Relaxed structures: Na2Li2ZrS2O2

In Na2Li2ZrS2O2, every Zr atom was replaced by Ti or Hf. Each began in the structure of Na2Li2ZrS2O2, and the atoms and the lattice relaxed within its symmetry.

Na2Li2TiS2O2 (C2/m), unstable to distortion according to a learned potential, relaxed in PBEsol (VASP):
{"group": "C2/m", "cell": {"a": 11.763, "b": 3.235, "c": 8.003, "beta": 126.41}, "sites": [["Li", "4i", 0.1972, 0.5, 0.3458], ["Na", "4i", 0.1542, 0.5, 0.7769], ["O", "4i", 0.1317, 0.5, 0.071], ["S", "4i", 0.0674, 0, 0.3532], ["Ti", "2a", 0, 0, 0]]}

Na2Li2HfS2O2 (C2/m), unstable to distortion according to a learned potential, relaxed in PBEsol (VASP):
{"group": "C2/m", "cell": {"a": 11.887, "b": 3.358, "c": 8.119, "beta": 125.86}, "sites": [["Hf", "2a", 0, 0, 0], ["Li", "4i", 0.1967, 0.5, 0.3499], ["Na", "4i", 0.1463, 0.5, 0.7658], ["O", "4i", 0.1352, 0.5, 0.0754], ["S", "4i", 0.0712, 0, 0.3613]]}

Na2Li2HfS2O2 (C2/m), unstable to distortion according to a learned potential, relaxed in r2SCAN (VASP):
{"group": "C2/m", "cell": {"a": 11.835, "b": 3.375, "c": 8.216, "beta": 126.2}, "sites": [["Hf", "2a", 0, 0, 0], ["Li", "4i", 0.1975, 0.5, 0.3509], ["Na", "4i", 0.1479, 0.5, 0.7693], ["O", "4i", 0.1373, 0.5, 0.079], ["S", "4i", 0.0696, 0, 0.3569]]}
